Relaxed structures: BiSb2Te3

In BiSb2Te3, every Sb atom was replaced by As or Nb. Each began in the structure of BiSb2Te3, and the atoms and the lattice relaxed within its symmetry.

BiSb2Te3 (P-3m1), relaxed in SCAN+rVV10 (VASP):
{"group": "P-3m1", "cell": {"a": 4.353, "c": 23.597}, "sites": [["Bi", "2c", 0, 0, 0.1307], ["Sb", "2d", "1/3", "2/3", 0.2993], ["Sb", "2d", "1/3", "2/3", 0.5326], ["Te", "2c", 0, 0, 0.371], ["Te", "2d", "1/3", "2/3", 0.0565], ["Te", "2d", "1/3", "2/3", 0.7824]]}

BiSb2Te3 (P-3m1), relaxed in r2SCAN+D3(BJ) (GPAW):
{"group": "P-3m1", "cell": {"a": 4.336, "c": 24.278}, "sites": [["Bi", "2c", 0, 0, 0.1318], ["Sb", "2d", "1/3", "2/3", 0.2967], ["Sb", "2d", "1/3", "2/3", 0.5311], ["Te", "2c", 0, 0, 0.3653], ["Te", "2d", "1/3", "2/3", 0.0602], ["Te", "2d", "1/3", "2/3", 0.7831]]}

BiSb2Te3 (P-3m1), relaxed in vdW-DF-cx (SIESTA):
{"group": "P-3m1", "cell": {"a": 4.357, "c": 23.878}, "sites": [["Bi", "2c", 0, 0, 0.1286], ["Sb", "2d", "1/3", "2/3", 0.2966], ["Sb", "2d", "1/3", "2/3", 0.5326], ["Te", "2c", 0, 0, 0.368], ["Te", "2d", "1/3", "2/3", 0.0542], ["Te", "2d", "1/3", "2/3", 0.7849]]}

BiAs2Te3 (P-3m1), relaxed in rev-vdW-DF2 (VASP):
{"group": "P-3m1", "cell": {"a": 4.184, "c": 23.136}, "sites": [["As", "2d", "1/3", "2/3", 0.3138], ["As", "2d", "1/3", "2/3", 0.5259], ["Bi", "2c", 0, 0, 0.1412], ["Te", "2c", 0, 0, 0.3804], ["Te", "2d", "1/3", "2/3", 0.0603], ["Te", "2d", "1/3", "2/3", 0.7651]]}

BiAs2Te3 (P-3m1), relaxed in SCAN+rVV10 (VASP):
{"group": "P-3m1", "cell": {"a": 4.145, "c": 22.78}, "sites": [["As", "2d", "1/3", "2/3", 0.3155], ["As", "2d", "1/3", "2/3", 0.526], ["Bi", "2c", 0, 0, 0.1428], ["Te", "2c", 0, 0, 0.3827], ["Te", "2d", "1/3", "2/3", 0.0609], ["Te", "2d", "1/3", "2/3", 0.7629]]}

BiAs2Te3 (P-3m1), relaxed in vdW-DF-cx (SIESTA):
{"group": "P-3m1", "cell": {"a": 4.179, "c": 22.974}, "sites": [["As", "2d", "1/3", "2/3", 0.3129], ["As", "2d", "1/3", "2/3", 0.5262], ["Bi", "2c", 0, 0, 0.1401], ["Te", "2c", 0, 0, 0.3806], ["Te", "2d", "1/3", "2/3", 0.0581], ["Te", "2d", "1/3", "2/3", 0.7661]]}

BiNb2Te3 (P-3m1), unstable to distortion according to a learned potential, relaxed in SCAN+rVV10 (VASP):
{"group": "P-3m1", "cell": {"a": 3.442, "c": 28.896}, "sites": [["Bi", "2c", 0, 0, 0.1443], ["Nb", "2d", "1/3", "2/3", 0.3213], ["Nb", "2d", "1/3", "2/3", 0.5316], ["Te", "2c", 0, 0, 0.3913], ["Te", "2d", "1/3", "2/3", 0.0521], ["Te", "2d", "1/3", "2/3", 0.745]]}

BiNb2Te3 (P-3m1), unstable to distortion according to a learned potential, relaxed in vdW-DF-cx (SIESTA):
{"group": "P-3m1", "cell": {"a": 3.472, "c": 28.809}, "sites": [["Bi", "2c", 0, 0, 0.1467], ["Nb", "2d", "1/3", "2/3", 0.3205], ["Nb", "2d", "1/3", "2/3", 0.5316], ["Te", "2c", 0, 0, 0.3911], ["Te", "2d", "1/3", "2/3", 0.0519], ["Te", "2d", "1/3", "2/3", 0.7467]]}

BiNb2Te3 (P-3m1), held on the lattice of BiSb2Te3, relaxed in rev-vdW-DF2 (VASP) (doubtful: a control may not isolate what it is meant to, or may not be quite as described):
{"group": "P-3m1", "cell": {"a": 4.38, "c": 23.941}, "sites": [["Bi", "2c", 0, 0, 0.2271], ["Nb", "2d", "1/3", "2/3", 0.3917], ["Nb", "2d", "1/3", "2/3", 0.5108], ["Te", "2c", 0, 0, 0.4261], ["Te", "2d", "1/3", "2/3", 0.1562], ["Te", "2d", "1/3", "2/3", 0.6825]]}

BiNb2Te3 (P-3m1), held on the lattice of BiSb2Te3, relaxed in SCAN+rVV10 (VASP) (doubtful: a control may not isolate what it is meant to, or may not be quite as described):
{"group": "P-3m1", "cell": {"a": 4.355, "c": 23.534}, "sites": [["Bi", "2c", 0, 0, 0.2223], ["Nb", "2d", "1/3", "2/3", 0.3907], ["Nb", "2d", "1/3", "2/3", 0.5112], ["Te", "2c", 0, 0, 0.4252], ["Te", "2d", "1/3", "2/3", 0.1508], ["Te", "2d", "1/3", "2/3", 0.6857]]}

BiNb2Te3 (P-3m1), held on the lattice of BiSb2Te3, relaxed in r2SCAN+D3(BJ) (GPAW) (doubtful: a control may not isolate what it is meant to, or may not be quite as described):
{"group": "P-3m1", "cell": {"a": 4.337, "c": 24.236}, "sites": [["Bi", "2c", 0, 0, 0.2291], ["Nb", "2d", "1/3", "2/3", 0.3927], ["Nb", "2d", "1/3", "2/3", 0.5099], ["Te", "2c", 0, 0, 0.4267], ["Te", "2d", "1/3", "2/3", 0.1589], ["Te", "2d", "1/3", "2/3", 0.6829]]}

BiNb2Te3 (P-3m1), held on the lattice of BiSb2Te3, relaxed in vdW-DF-cx (SIESTA) (doubtful: a control may not isolate what it is meant to, or may not be quite as described):
{"group": "P-3m1", "cell": {"a": 4.359, "c": 23.838}, "sites": [["Bi", "2c", 0, 0, 0.226], ["Nb", "2d", "1/3", "2/3", 0.3904], ["Nb", "2d", "1/3", "2/3", 0.5104], ["Te", "2c", 0, 0, 0.4256], ["Te", "2d", "1/3", "2/3", 0.1537], ["Te", "2d", "1/3", "2/3", 0.6841]]}
